Relaxed structures: MoCu

In MoCu, every Cu atom was replaced by Co, Ru or Pt. Each began in the structure of MoCu, and the atoms and the lattice relaxed within its symmetry.

MoRu (P4/mmm), held on the lattice of MoCu, relaxed in PBEsol:
{"group": "P4/mmm", "cell": {"a": 2.562, "c": 4.066}, "sites": [["Mo", "1a", 0, 0, 0], ["Ru", "1d", 0.5, 0.5, 0.5]]}
